Relaxed structures: InGa2AlO6

Biaxial strain was applied to InGa2AlO6 in the (0001) plane. Positive strain is tensile. The atoms and the rest of the lattice relaxed, so that the only stress is the imposed one.

InGa2AlO6 (R3), -0.5% biaxial strain in the (0001) plane, relaxed in PBE (VASP):
{"group": "R3", "cell": {"a": 5.118, "c": 13.7}, "sites": [["Al", "3a", 0, 0, 0.6475], ["Ga", "3a", 0, 0, 0.1478], ["Ga", "3a", 0, 0, 0.8575], ["In", "3a", 0, 0, 0.3636], ["O", "9b", 0.0044, 0.3584, 0.9133], ["O", "9b", 0.0308, 0.6299, 0.4146]]}

InGa2AlO6 (R3), -1% biaxial strain in the (0001) plane, relaxed in PBE (VASP):
{"group": "R3", "cell": {"a": 5.092, "c": 13.749}, "sites": [["Al", "3a", 0, 0, 0.6477], ["Ga", "3a", 0, 0, 0.1483], ["Ga", "3a", 0, 0, 0.8572], ["In", "3a", 0, 0, 0.3633], ["O", "9b", 0.0043, 0.3584, 0.9133], ["O", "9b", 0.0304, 0.6293, 0.4146]]}

InGa2AlO6 (R3), -1.5% biaxial strain in the (0001) plane, relaxed in PBE (VASP):
{"group": "R3", "cell": {"a": 5.066, "c": 13.8}, "sites": [["Al", "3a", 0, 0, 0.3521], ["Ga", "3a", 0, 0, 0.1432], ["Ga", "3a", 0, 0, 0.8512], ["In", "3a", 0, 0, 0.637], ["O", "9b", 0.0249, 0.3375, 0.42], ["O", "9b", 0.0679, 0.7046, 0.9188]]}

InGa2AlO6 (R3), -1.5% biaxial strain in the (0001) plane, other dimensions held, relaxed in PBE (VASP):
{"group": "R3", "cell": {"a": 5.066, "c": 13.652}, "sites": [["Al", "3a", 0, 0, 0.3522], ["Ga", "3a", 0, 0, 0.1425], ["Ga", "3a", 0, 0, 0.8514], ["In", "3a", 0, 0, 0.636], ["O", "9b", 0.0253, 0.3375, 0.4202], ["O", "9b", 0.0684, 0.705, 0.919]]}
